Computed properties of Co2CuAl4 (R-3m)

This crystal was built from Co2NiAl4 (R-3m) by replacing Ni by Cu.

We optimised the atoms and lattice with plane-wave r2SCAN in our DFT code, keeping the symmetry. For comparison we relaxed it with PBEsol (our DFT code), the machine-learned potential MACE-MPA-0 and optPBE-vdW (VASP).

Computing times, on virtual CPUs of a shared AMD EPYC server
Method | k-points | One run
r2SCAN (our DFT code) | 10×10×10 | 45 s on 1 CPU
PBEsol (our DFT code) | 10×10×10 | 46 s on 1 CPU
optPBE-vdW (VASP) | 10×10×10 | not given
LAK (VASP) | 10×10×10 | not given
MACE-MPA-0 | n/a | under 1 s on 1 CPU
One run is the wall time to compute the 7-atom cell from scratch, at fixed geometry with those k-points, plus any analysis of its bands, orbitals and charges, which differs between methods.

The properties listed below are for a state with no moment on Co. optPBE-vdW is a nonlocal van der Waals functional whose exchange was fitted to molecular dimers. The density of states is a broadened average over interpolated bands, and can be 20% or more from the value at the Fermi level itself.

The crystal is trigonal, R-3m (No. 166, hexagonal axes), with a = 4.052 Å, c = 19.114 Å. Its sites are Al 6c (0, 0, 0.1319), 6c (0, 0, 0.3889); Co 6c (0, 0, 0.2583); Cu 3a (0, 0, 0).

Property | r2SCAN | PBEsol | MACE-MPA-0 | optPBE-vdW
Formation energy (eV/atom) | −0.364 | −0.419 | −0.416 | −0.421
Volume per atom (Å³) | 12.94 | 12.91 | 13.10 | 13.41
Bulk modulus (GPa) | 150 | 147 | 142 | n/a
Density of states at E_F (states/eV per atom) | 0.30 | 0.34 | n/a | 0.37
Shear modulus (GPa) | 93 | 86 | 68 | n/a
Debye temperature from elasticity (K) | 588 | 566 | 508 | n/a
Highest phonon at Γ (cm⁻¹) | n/a | 379 | 336 | n/a

It has no band gap in r2SCAN, and the states at the Fermi level are mainly Co d and Al p.

At 0 K, PBEsol finds no imaginary vibration at the zone centre.